Relaxed structures: LiOH

In LiOH, a fraction x of the O atoms was replaced by S. Every composition used one cell of 12 atoms with 4 of these sites, and the atoms and the lattice relaxed.

LiOH (Ama2), relaxed in HSE06 (VASP):
{"group": "Ama2", "cell": {"a": 5.078, "b": 4.281, "c": 4.261}, "sites": [["H", "4b", 0.25, 0.4369, 0.0604], ["Li", "4a", 0, 0, 0.9985], ["O", "4b", 0.25, 0.2746, 0.2192]]}

LiOH (Ama2), relaxed in PBEsol (VASP):
{"group": "Ama2", "cell": {"a": 5.101, "b": 4.238, "c": 4.213}, "sites": [["H", "4b", 0.25, 0.4437, 0.0573], ["Li", "4a", 0, 0, 0.0007], ["O", "4b", 0.25, 0.2763, 0.2201]]}

LiOH (Ama2), relaxed in r2SCAN (VASP):
{"group": "Ama2", "cell": {"a": 5.035, "b": 4.254, "c": 4.239}, "sites": [["H", "4b", 0.25, 0.4389, 0.0599], ["Li", "4a", 0, 0, 0.9983], ["O", "4b", 0.25, 0.2749, 0.22]]}

LiOH (Ama2), relaxed in AM05 (SIESTA):
{"group": "Ama2", "cell": {"a": 5.227, "b": 4.248, "c": 4.236}, "sites": [["H", "4b", 0.25, 0.4443, 0.0574], ["Li", "4a", 0, 0, 0.0002], ["O", "4b", 0.25, 0.2758, 0.2205]]}

Li4SO3H4 (Pm), relaxed in PBEsol (VASP):
{"group": "Pm", "cell": {"a": 4.605, "b": 5.257, "c": 4.675, "beta": 96.94}, "sites": [["H", "1a", 0.003, 0, 0.5123], ["H", "1a", 0.5601, 0, 0.0734], ["H", "1b", 0.386, 0.5, 0.0328], ["H", "1b", 0.9678, 0.5, 0.6354], ["Li", "2c", 0.5438, 0.267, 0.4612], ["Li", "2c", 0.9729, 0.261, 0.0338], ["O", "1a", 0.7355, 0, 0.2177], ["O", "1b", 0.2889, 0.5, 0.2088], ["O", "1b", 0.7845, 0.5, 0.7236], ["S", "1a", 0.241, 0, 0.7184]]}

Li4SO3H4 (Pm), relaxed in r2SCAN (VASP):
{"group": "Pm", "cell": {"a": 4.636, "b": 5.247, "c": 4.69, "beta": 96.39}, "sites": [["H", "1a", 0.0131, 0, 0.5158], ["H", "1a", 0.566, 0, 0.0726], ["H", "1b", 0.382, 0.5, 0.0376], ["H", "1b", 0.9619, 0.5, 0.6316], ["Li", "2c", 0.5437, 0.2665, 0.4605], ["Li", "2c", 0.9725, 0.2624, 0.0321], ["O", "1a", 0.7341, 0, 0.2162], ["O", "1b", 0.286, 0.5, 0.2116], ["O", "1b", 0.7832, 0.5, 0.7222], ["S", "1a", 0.2413, 0, 0.7197]]}

Li4SO3H4 (Pm), relaxed in AM05 (SIESTA):
{"group": "Pm", "cell": {"a": 4.613, "b": 5.402, "c": 4.724, "beta": 97.2}, "sites": [["H", "1a", 0.5581, 0, 0.0752], ["H", "1a", 0.999, 0, 0.5096], ["H", "1b", 0.3889, 0.5, 0.0336], ["H", "1b", 0.9692, 0.5, 0.6364], ["Li", "2c", 0.5436, 0.2672, 0.462], ["Li", "2c", 0.9727, 0.2608, 0.0324], ["O", "1a", 0.7364, 0, 0.2183], ["O", "1b", 0.2898, 0.5, 0.2084], ["O", "1b", 0.7843, 0.5, 0.7235], ["S", "1a", 0.2417, 0, 0.7185]]}

Li2SOH2 (Pmn21), relaxed in PBEsol (VASP):
{"group": "Pmn2_1", "cell": {"a": 5.51, "b": 4.526, "c": 5.149}, "sites": [["H", "2a", 0, 0.1671, 0.9918], ["H", "2a", 0, 0.7393, 0.6504], ["Li", "4b", 0.2473, 0.3542, 0.4891], ["O", "2a", 0, 0.5355, 0.7169], ["S", "2a", 0, 0.0137, 0.2189]]}

Li2SOH2 (Pmn21), relaxed in r2SCAN (VASP):
{"group": "Pmn2_1", "cell": {"a": 5.519, "b": 4.625, "c": 5.142}, "sites": [["H", "2a", 0, 0.1582, 0.9929], ["H", "2a", 0, 0.7275, 0.6445], ["Li", "4b", 0.2487, 0.3486, 0.4911], ["O", "2a", 0, 0.5338, 0.717], ["S", "2a", 0, 0.0145, 0.2198]]}

Li2SOH2 (Pmn21), relaxed in AM05 (SIESTA) (doubtful: it relaxed to a cell whose proportions differ from the given one's by over 8%):
{"group": "Pmn2_1", "cell": {"a": 5.684, "b": 4.396, "c": 5.291}, "sites": [["H", "2a", 0, 0.1756, 0.9918], ["H", "2a", 0, 0.7502, 0.6611], ["Li", "4b", 0.246, 0.3646, 0.4854], ["O", "2a", 0, 0.5345, 0.7161], ["S", "2a", 0, 0.013, 0.2164]]}

Li4S3OH4 (Pm), relaxed in PBEsol (VASP):
{"group": "Pm", "cell": {"a": 5.202, "b": 5.753, "c": 5.231, "beta": 93.52}, "sites": [["H", "1a", 0.1006, 0, 0.4986], ["H", "1a", 0.5031, 0, 0.0958], ["H", "1b", 0.4377, 0.5, 0.0575], ["H", "1b", 0.9175, 0.5, 0.5842], ["Li", "2c", 0.5475, 0.2692, 0.5365], ["Li", "2c", 0.9613, 0.2682, 0.9517], ["O", "1b", 0.7857, 0.5, 0.7113], ["S", "1a", 0.2432, 0, 0.7251], ["S", "1a", 0.7359, 0, 0.2283], ["S", "1b", 0.2586, 0.5, 0.2351]]}

Li4S3OH4 (Pm), relaxed in r2SCAN (VASP):
{"group": "Pm", "cell": {"a": 5.256, "b": 5.765, "c": 5.276, "beta": 93.31}, "sites": [["H", "1a", 0.4149, 0, 0.0901], ["H", "1a", 0.9436, 0, 0.5664], ["H", "1b", 0.5031, 0.5, 0.8881], ["H", "1b", 0.897, 0.5, 0.4932], ["Li", "2c", 0.0498, 0.2314, 0.0382], ["Li", "2c", 0.4631, 0.2307, 0.4529], ["O", "1a", 0.2879, 0, 0.2169], ["S", "1a", 0.7672, 0, 0.7403], ["S", "1b", 0.2765, 0.5, 0.7578], ["S", "1b", 0.7716, 0.5, 0.2648]]}

Li4S3OH4 (Pm), relaxed in AM05 (SIESTA):
{"group": "Pm", "cell": {"a": 5.14, "b": 5.935, "c": 5.397, "beta": 93.61}, "sites": [["H", "1a", 0.0799, 0, 0.5113], ["H", "1a", 0.489, 0, 0.1034], ["H", "1b", 0.4484, 0.5, 0.062], ["H", "1b", 0.928, 0.5, 0.591], ["Li", "2c", 0.5508, 0.269, 0.5301], ["Li", "2c", 0.9618, 0.268, 0.9493], ["O", "1b", 0.7877, 0.5, 0.7097], ["S", "1a", 0.2468, 0, 0.7233], ["S", "1a", 0.7362, 0, 0.2208], ["S", "1b", 0.2588, 0.5, 0.2321]]}

LiSH (Ama2), relaxed in HSE06 (VASP):
{"group": "Ama2", "cell": {"a": 6.135, "b": 5.584, "c": 5.517}, "sites": [["H", "4b", 0.25, 0.4303, 0.0544], ["Li", "4a", 0, 0, 0.995], ["S", "4b", 0.25, 0.2635, 0.2288]]}

LiSH (Ama2), relaxed in r2SCAN (VASP):
{"group": "Ama2", "cell": {"a": 6.085, "b": 5.592, "c": 5.493}, "sites": [["H", "4b", 0.25, 0.4298, 0.0536], ["Li", "4a", 0, 0, 0.9949], ["S", "4b", 0.25, 0.2632, 0.2296]]}

LiSH (Ama2), relaxed in AM05 (SIESTA):
{"group": "Ama2", "cell": {"a": 6.323, "b": 5.529, "c": 5.544}, "sites": [["H", "4b", 0.25, 0.4413, 0.0537], ["Li", "4a", 0, 0, 0.995], ["S", "4b", 0.25, 0.2635, 0.2294]]}
